Relaxed structures: MgScPtSi

Films of MgScPtSi with (10-10) faces were cut to different thicknesses. Each has the bulk's composition, and bare surfaces. The in-plane lattice was held at the bulk's, and all atoms relaxed.

The (10-10) surface of MgScPtSi (P63mc), 3.7 Å film, relaxed in PBEsol (Quantum ESPRESSO):
8
Lattice="4.3048 0 0 0 8.6155 0 0 0 15.486" pbc="T T F"
Sc 0 4.689 6.31
Mg 0 8.454 6.303
Pt 0 2.337 7.288
Si 2.152 6.058 7.563
Si 2.152 1.75 7.923
Pt 0 6.645 8.198
Sc 0 0.381 9.176
Mg 0 4.147 9.183

The (10-10) surface of MgScPtSi (P63mc), 7.5 Å film, relaxed in PBEsol (Quantum ESPRESSO):
16
Lattice="4.3048 0 0 0 8.6155 0 0 0 19.2151" pbc="T T F"
Mg 0 8.011 6.43
Sc 0 4.835 6.65
Pt 0 2.092 6.897
Si 2.152 6.167 7.597
Si 2.152 2.56 7.709
Pt 0 6.459 8.988
Sc 0 0.784 9.058
Mg 0 3.554 9.247
Mg 2.152 7.861 9.968
Pt 2.152 2.151 10.227
Sc 2.152 5.092 10.157
Si 0 6.867 11.506
Si 0 1.86 11.618
Pt 2.152 6.4 12.318
Sc 2.152 0.528 12.565
Mg 2.152 3.704 12.785

The (10-10) surface of MgScPtSi (P63mc), 11.2 Å film, relaxed in PBEsol (Quantum ESPRESSO):
24
Lattice="4.3048 0 0 0 8.6155 0 0 0 22.9441" pbc="T T F"
Sc 0 4.705 6.462
Mg 0 7.971 6.776
Pt 0 2.004 6.967
Si 2.152 2.513 7.706
Si 2.152 5.655 7.774
Pt 0 6.312 8.891
Mg 0 3.714 9.098
Sc 0 0.923 9.47
Mg 2.152 7.727 9.598
Pt 2.152 2.329 10.194
Sc 2.152 4.969 10.695
Si 0 7.178 11.287
Si 0 2.871 11.658
Sc 2.152 0.661 12.249
Pt 2.152 6.637 12.75
Mg 2.152 3.42 13.346
Sc 0 5.231 13.474
Mg 0 8.022 13.846
Pt 0 2.004 14.053
Si 2.152 1.347 15.17
Si 2.152 6.82 15.238
Pt 0 6.312 15.977
Mg 0 3.663 16.168
Sc 0 0.398 16.482
